Relaxed structures: Ni3Cu3Sn2

Biaxial strain was applied to Ni3Cu3Sn2 in the (001) plane. Positive strain is tensile. Indices refer to the conventional cell of the ordered crystal (Amm2). On the hexagonal axes of the simpler crystal in which Ni and Cu aren't told apart, (001) is of the type {10-10}. The atoms and the rest of the lattice relaxed, so that the only stress is the imposed one.

Ni3Cu3Sn2 (Amm2), -1.5% biaxial strain in the (001) plane, relaxed in PBE (VASP):
{"group": "Amm2", "cell": {"a": 4.25, "b": 5.366, "c": 9.507}, "sites": [["Cu", "2a", 0, 0, 0.8453], ["Cu", "4e", 0.5, 0.233, 0.9227], ["Ni", "2b", 0.5, 0, 0.1633], ["Ni", "4d", 0, 0.2449, 0.0782], ["Sn", "2a", 0, 0, 0.3267], ["Sn", "2b", 0.5, 0, 0.6627]]}

Ni3Cu3Sn2 (Amm2), -3% biaxial strain in the (001) plane, relaxed in PBE (VASP):
{"group": "Amm2", "cell": {"a": 4.185, "b": 5.285, "c": 9.705}, "sites": [["Cu", "2a", 0, 0, 0.8468], ["Cu", "4e", 0.5, 0.236, 0.9247], ["Ni", "2b", 0.5, 0, 0.1619], ["Ni", "4d", 0, 0.2445, 0.0765], ["Sn", "2a", 0, 0, 0.3238], ["Sn", "2b", 0.5, 0, 0.6651]]}

Ni3Cu3Sn2 (Amm2), -4.5% biaxial strain in the (001) plane, relaxed in PBE (VASP):
{"group": "Amm2", "cell": {"a": 4.12, "b": 5.203, "c": 9.959}, "sites": [["Cu", "2a", 0, 0, 0.8507], ["Cu", "4e", 0.5, 0.2398, 0.927], ["Ni", "2b", 0.5, 0, 0.1587], ["Ni", "4d", 0, 0.2448, 0.0746], ["Sn", "2a", 0, 0, 0.3193], ["Sn", "2b", 0.5, 0, 0.668]]}

Ni3Cu3Sn2 (Amm2), -4.5% biaxial strain in the (001) plane, other dimensions held, relaxed in PBE (VASP):
{"group": "Amm2", "cell": {"a": 4.12, "b": 5.203, "c": 9.346}, "sites": [["Cu", "2a", 0, 0, 0.8435], ["Cu", "4e", 0.5, 0.2358, 0.9232], ["Ni", "2b", 0.5, 0, 0.1635], ["Ni", "4d", 0, 0.2445, 0.0777], ["Sn", "2a", 0, 0, 0.3267], ["Sn", "2b", 0.5, 0, 0.6646]]}
